Relaxed structures: CdInAlO4

A uniaxial stress strained CdInAlO4 along [0001]. Positive strain is tensile. Indices refer to the conventional cell of the ordered crystal (R3m). The atoms and the rest of the lattice relaxed, so that the only stress is the imposed one.

CdInAlO4 (R3m), -2% uniaxial strain along [0001], relaxed in PBE (VASP):
{"group": "R3m", "cell": {"a": 3.388, "c": 26.724}, "sites": [["Al", "3a", 0, 0, 0.216], ["Cd", "3a", 0, 0, 0.7786], ["In", "3a", 0, 0, 0.9901], ["O", "3a", 0, 0, 0.1473], ["O", "3a", 0, 0, 0.2861], ["O", "3a", 0, 0, 0.6974], ["O", "3a", 0, 0, 0.8845]]}

CdInAlO4 (R3m), -1% uniaxial strain along [0001], relaxed in PBE (VASP):
{"group": "R3m", "cell": {"a": 3.375, "c": 26.997}, "sites": [["Al", "3a", 0, 0, 0.784], ["Cd", "3a", 0, 0, 0.2216], ["In", "3a", 0, 0, 0.0098], ["O", "3a", 0, 0, 0.1155], ["O", "3a", 0, 0, 0.3024], ["O", "3a", 0, 0, 0.7142], ["O", "3a", 0, 0, 0.8524]]}

CdInAlO4 (R3m), +1% uniaxial strain along [0001], relaxed in PBE (VASP):
{"group": "R3m", "cell": {"a": 3.349, "c": 27.542}, "sites": [["Al", "3a", 0, 0, 0.7842], ["Cd", "3a", 0, 0, 0.2221], ["In", "3a", 0, 0, 0.0097], ["O", "3a", 0, 0, 0.1157], ["O", "3a", 0, 0, 0.302], ["O", "3a", 0, 0, 0.7145], ["O", "3a", 0, 0, 0.8519]]}

CdInAlO4 (R3m), +2% uniaxial strain along [0001], relaxed in PBE (VASP) (doubtful):
{"group": "R3m", "cell": {"a": 3.338, "c": 27.815}, "sites": [["Al", "3a", 0, 0, 0.2158], ["Cd", "3a", 0, 0, 0.7777], ["In", "3a", 0, 0, 0.9904], ["O", "3a", 0, 0, 0.1483], ["O", "3a", 0, 0, 0.2854], ["O", "3a", 0, 0, 0.6982], ["O", "3a", 0, 0, 0.8843]]}

CdInAlO4 (R3m), +2% uniaxial strain along [0001], other dimensions held, relaxed in PBE (VASP):
{"group": "R3m", "cell": {"a": 3.362, "c": 27.815}, "sites": [["Al", "3a", 0, 0, 0.7842], ["Cd", "3a", 0, 0, 0.222], ["In", "3a", 0, 0, 0.0097], ["O", "3a", 0, 0, 0.1158], ["O", "3a", 0, 0, 0.302], ["O", "3a", 0, 0, 0.7146], ["O", "3a", 0, 0, 0.8518]]}
